Relaxed structures: MoReSe4

In MoReSe4, every Mo atom was replaced by Ti or W. Each began in the structure of MoReSe4, and the atoms and the lattice relaxed within its symmetry.

MoReSe4 (P21/m), unstable to distortion according to a learned potential, relaxed in optB88-vdW (CP2K):
{"group": "P2_1/m", "cell": {"a": 5.959, "b": 3.334, "c": 13.197, "beta": 94.66}, "sites": [["Mo", "2e", 0.1911, 0.25, 0.0064], ["Re", "2e", 0.3078, 0.75, 0.5032], ["Se", "2e", 0.0571, 0.25, 0.3949], ["Se", "2e", 0.1088, 0.75, 0.1441], ["Se", "2e", 0.4024, 0.75, 0.8917], ["Se", "2e", 0.447, 0.25, 0.6401]]}

TiReSe4 (P21/m), unstable to distortion according to a learned potential, relaxed in optB88-vdW (CP2K):
{"group": "P2_1/m", "cell": {"a": 6.017, "b": 3.431, "c": 12.993, "beta": 99.06}, "sites": [["Re", "2e", 0.3083, 0.75, 0.5033], ["Se", "2e", 0.0423, 0.25, 0.3937], ["Se", "2e", 0.1223, 0.75, 0.1251], ["Se", "2e", 0.3734, 0.75, 0.8767], ["Se", "2e", 0.4671, 0.25, 0.6409], ["Ti", "2e", 0.2506, 0.25, 0.0018]]}

WReSe4 (P21/m), unstable to distortion according to a learned potential, relaxed in optB88-vdW (CP2K):
{"group": "P2_1/m", "cell": {"a": 5.946, "b": 3.336, "c": 13.253, "beta": 94.74}, "sites": [["Re", "2e", 0.3078, 0.75, 0.5032], ["Se", "2e", 0.0568, 0.25, 0.3952], ["Se", "2e", 0.1112, 0.75, 0.1441], ["Se", "2e", 0.4014, 0.75, 0.8931], ["Se", "2e", 0.4473, 0.25, 0.6396], ["W", "2e", 0.1903, 0.25, 0.0064]]}
